Relaxed structures: PdH

Biaxial strain was applied to PdH in the (001) plane. Positive strain is tensile. The atoms and the rest of the lattice relaxed, so that the only stress is the imposed one.

PdH (Fm-3m), unstable to distortion according to a learned potential, relaxed in r2SCAN (VASP):
{"group": "Fm-3m", "cell": {"a": 4.107}, "sites": [["H", "4a", 0, 0, 0], ["Pd", "4b", 0, 0, 0.5]]}

PdH (Fm-3m), unstable to distortion according to a learned potential, relaxed in PBEsol (VASP):
{"group": "Fm-3m", "cell": {"a": 4.072}, "sites": [["H", "4a", 0, 0, 0], ["Pd", "4b", 0, 0, 0.5]]}

PdH (Fm-3m), unstable to distortion according to a learned potential, relaxed in WC (ABINIT):
{"group": "Fm-3m", "cell": {"a": 4.081}, "sites": [["H", "4a", 0, 0, 0], ["Pd", "4b", 0, 0, 0.5]]}

PdH (Fm-3m), -0.8% biaxial strain in the (001) plane, relaxed in r2SCAN (VASP):
{"group": "I4/mmm", "cell": {"a": 2.881, "c": 4.162}, "sites": [["H", "2a", 0, 0, 0], ["Pd", "2b", 0, 0, 0.5]]}

PdH (Fm-3m), -0.8% biaxial strain in the (001) plane, relaxed in PBEsol (VASP):
{"group": "I4/mmm", "cell": {"a": 2.856, "c": 4.123}, "sites": [["H", "2a", 0, 0, 0], ["Pd", "2b", 0, 0, 0.5]]}

PdH (Fm-3m), -0.8% biaxial strain in the (001) plane, relaxed in WC (ABINIT):
{"group": "I4/mmm", "cell": {"a": 2.863, "c": 4.132}, "sites": [["H", "2a", 0, 0, 0], ["Pd", "2b", 0, 0, 0.5]]}

PdH (Fm-3m), +0.8% biaxial strain in the (001) plane, relaxed in r2SCAN (VASP):
{"group": "I4/mmm", "cell": {"a": 2.927, "c": 4.053}, "sites": [["H", "2a", 0, 0, 0], ["Pd", "2b", 0, 0, 0.5]]}

PdH (Fm-3m), +0.8% biaxial strain in the (001) plane, relaxed in PBEsol (VASP):
{"group": "I4/mmm", "cell": {"a": 2.902, "c": 4.023}, "sites": [["H", "2a", 0, 0, 0], ["Pd", "2b", 0, 0, 0.5]]}

PdH (Fm-3m), +0.8% biaxial strain in the (001) plane, relaxed in WC (ABINIT):
{"group": "I4/mmm", "cell": {"a": 2.909, "c": 4.031}, "sites": [["H", "2a", 0, 0, 0], ["Pd", "2b", 0, 0, 0.5]]}

PdH (Fm-3m), +1.6% biaxial strain in the (001) plane, relaxed in r2SCAN (VASP):
{"group": "I4/mmm", "cell": {"a": 2.95, "c": 4.001}, "sites": [["H", "2a", 0, 0, 0], ["Pd", "2b", 0, 0, 0.5]]}

PdH (Fm-3m), +1.6% biaxial strain in the (001) plane, relaxed in PBEsol (VASP):
{"group": "I4/mmm", "cell": {"a": 2.925, "c": 3.976}, "sites": [["H", "2a", 0, 0, 0], ["Pd", "2b", 0, 0, 0.5]]}

PdH (Fm-3m), +1.6% biaxial strain in the (001) plane, relaxed in WC (ABINIT):
{"group": "I4/mmm", "cell": {"a": 2.932, "c": 3.981}, "sites": [["H", "2a", 0, 0, 0], ["Pd", "2b", 0, 0, 0.5]]}

PdH (Fm-3m), +1.6% biaxial strain in the (001) plane, other dimensions held, relaxed in r2SCAN (VASP):
{"group": "I4/mmm", "cell": {"a": 2.95, "c": 4.107}, "sites": [["H", "2a", 0, 0, 0], ["Pd", "2b", 0, 0, 0.5]]}

PdH (Fm-3m), +1.6% biaxial strain in the (001) plane, other dimensions held, relaxed in PBEsol (VASP):
{"group": "I4/mmm", "cell": {"a": 2.925, "c": 4.072}, "sites": [["H", "2a", 0, 0, 0], ["Pd", "2b", 0, 0, 0.5]]}

PdH (Fm-3m), +1.6% biaxial strain in the (001) plane, other dimensions held, relaxed in WC (ABINIT):
{"group": "I4/mmm", "cell": {"a": 2.932, "c": 4.081}, "sites": [["H", "2a", 0, 0, 0], ["Pd", "2b", 0, 0, 0.5]]}
